Relaxed structures: Ge2Sb2S5

A second layer was laid on a sheet of Ge2Sb2S5, in different stackings. The atoms and the in-plane lattice relaxed, and the threefold axis kept the layers from sliding.

A sheet of Ge2Sb2S5, relaxed in r2SCAN+rVV10 (VASP):
9
Lattice="3.8435 0 0 -1.9218 3.3286 0 0 0 25.7748" pbc="T T F"
S 0 2.219 6.533
Sb 0 0 7.966
S 1.922 1.11 9.822
Ge 0 2.219 11.33
S 0 0 12.887
Ge 1.922 1.11 14.444
S 0 2.219 15.953
Sb 0 0 17.808
S 1.922 1.11 19.242

A sheet of Ge2Sb2S5, relaxed in rev-vdW-DF2 (VASP):
9
Lattice="3.865 0 0 -1.9325 3.3472 0 0 0 25.7748" pbc="T T F"
S 0 2.231 6.485
Sb 0 0 7.934
S 1.932 1.116 9.794
Ge 0 2.231 11.316
S 0 0 12.887
Ge 1.932 1.116 14.459
S 0 2.231 15.981
Sb 0 0 17.841
S 1.932 1.116 19.289

A sheet of Ge2Sb2S5, two layers, parallel, S over Sb, relaxed in r2SCAN+rVV10 (VASP):
18
Lattice="3.8452 0 0 -1.9226 3.3301 0 0 0 41.6076" pbc="T T F"
S 0 0 6.617
Sb 1.923 1.11 8.049
S 0 2.22 9.903
Ge 0 0 11.41
S 1.923 1.11 12.965
Ge 0 2.22 14.52
S 0 0 16.027
Sb 1.923 1.11 17.88
S 0 2.22 19.311
S 1.923 1.11 22.296
Sb 0 2.22 23.728
S 0 0 25.581
Ge 1.923 1.11 27.087
S 0 2.22 28.642
Ge 0 0 30.197
S 1.923 1.11 31.704
Sb 0 2.22 33.558
S 0 0 34.991

A sheet of Ge2Sb2S5, two layers, parallel, S over Sb, relaxed in rev-vdW-DF2 (VASP):
18
Lattice="3.8671 0 0 -1.9335 3.349 0 0 0 41.6076" pbc="T T F"
S 0 0 6.56
Sb 1.934 1.116 8.007
S 0 2.233 9.867
Ge 0 0 11.388
S 1.934 1.116 12.959
Ge 0 2.233 14.53
S 0 0 16.05
Sb 1.934 1.116 17.906
S 0 2.233 19.354
S 1.934 1.116 22.253
Sb 0 2.233 23.701
S 0 0 25.557
Ge 1.934 1.116 27.078
S 0 2.233 28.648
Ge 0 0 30.219
S 1.934 1.116 31.741
Sb 0 2.233 33.6
S 0 0 35.048

A sheet of Ge2Sb2S5, two layers, parallel, S over a deeper S, relaxed in r2SCAN+rVV10 (VASP):
18
Lattice="3.8472 0 0 -1.9236 3.3317 0 0 0 41.6076" pbc="T T F"
S 0 0 6.686
Sb 1.924 1.111 8.117
S 0 2.221 9.971
Ge 0 0 11.475
S 1.924 1.111 13.03
Ge 0 2.221 14.581
S 0 0 16.089
Sb 1.924 1.111 17.939
S 0 2.221 19.372
S 0 0 22.235
Sb 1.924 1.111 23.669
S 0 2.221 25.519
Ge 0 0 27.026
S 1.924 1.111 28.578
Ge 0 2.221 30.133
S 0 0 31.637
Sb 1.924 1.111 33.491
S 0 2.221 34.922

A sheet of Ge2Sb2S5, two layers, parallel, S over a deeper S, relaxed in rev-vdW-DF2 (VASP):
18
Lattice="3.8698 0 0 -1.9349 3.3513 0 0 0 41.6076" pbc="T T F"
S 0 0 6.686
Sb 1.935 1.117 8.131
S 0 2.234 9.99
Ge 0 0 11.507
S 1.935 1.117 13.077
Ge 0 2.234 14.638
S 0 0 16.16
Sb 1.935 1.117 18.009
S 0 2.234 19.46
S 0 0 22.148
Sb 1.935 1.117 23.598
S 0 2.234 25.448
Ge 0 0 26.969
S 1.935 1.117 28.531
Ge 0 2.234 30.1
S 0 0 31.618
Sb 1.935 1.117 33.476
S 0 2.234 34.921

A sheet of Ge2Sb2S5, two layers, turned 180°, S over S, relaxed in r2SCAN+rVV10 (VASP):
18
Lattice="3.8424 0 0 -1.9212 3.3276 0 0 0 42.3076" pbc="T T F"
S 0 0 6.601
Sb 1.921 1.109 8.035
S 0 2.218 9.891
Ge 0 0 11.4
S 1.921 1.109 12.958
Ge 0 2.218 14.517
S 0 0 16.025
Sb 1.921 1.109 17.882
S 0 2.218 19.317
S 0 2.218 22.99
Sb 1.921 1.109 24.426
S 0 0 26.282
Ge 0 2.218 27.791
S 1.921 1.109 29.349
Ge 0 0 30.907
S 0 2.218 32.416
Sb 1.921 1.109 34.273
S 0 0 35.707

A sheet of Ge2Sb2S5, two layers, turned 180°, S over S, relaxed in rev-vdW-DF2 (VASP):
18
Lattice="3.8636 0 0 -1.9318 3.346 0 0 0 42.3076" pbc="T T F"
S 0 0 6.547
Sb 1.932 1.115 7.995
S 0 2.231 9.857
Ge 0 0 11.38
S 1.932 1.115 12.953
Ge 0 2.231 14.526
S 0 0 16.049
Sb 1.932 1.115 17.91
S 0 2.231 19.362
S 0 2.231 22.946
Sb 1.932 1.115 24.398
S 0 0 26.259
Ge 0 2.231 27.781
S 1.932 1.115 29.354
Ge 0 0 30.928
S 0 2.231 32.451
Sb 1.932 1.115 34.312
S 0 0 35.761

A sheet of Ge2Sb2S5, two layers, turned 180°, S over a deeper S, relaxed in r2SCAN+rVV10 (VASP):
18
Lattice="3.846 0 0 -1.923 3.3307 0 0 0 41.6076" pbc="T T F"
S 0 0 6.676
Sb 1.923 1.11 8.108
S 0 2.22 9.962
Ge 0 0 11.468
S 1.923 1.11 13.022
Ge 0 2.22 14.577
S 0 0 16.082
Sb 1.923 1.11 17.934
S 0 2.22 19.366
S 0 0 22.243
Sb 0 2.22 23.674
S 1.923 1.11 25.526
Ge 0 0 27.031
S 0 2.22 28.585
Ge 1.923 1.11 30.139
S 0 0 31.645
Sb 0 2.22 33.499
S 1.923 1.11 34.931

A sheet of Ge2Sb2S5, two layers, turned 180°, S over a deeper S, relaxed in rev-vdW-DF2 (VASP):
18
Lattice="3.8683 0 0 -1.9341 3.35 0 0 0 41.6076" pbc="T T F"
S 0 0 6.65
Sb 1.934 1.117 8.096
S 0 2.233 9.954
Ge 0 0 11.474
S 1.934 1.117 13.042
Ge 0 2.233 14.609
S 0 0 16.128
Sb 1.934 1.117 17.984
S 0 2.233 19.431
S 0 0 22.176
Sb 0 2.233 23.625
S 1.934 1.117 25.479
Ge 0 0 26.999
S 0 2.233 28.565
Ge 1.934 1.117 30.134
S 0 0 31.653
Sb 0 2.233 33.512
S 1.934 1.117 34.958
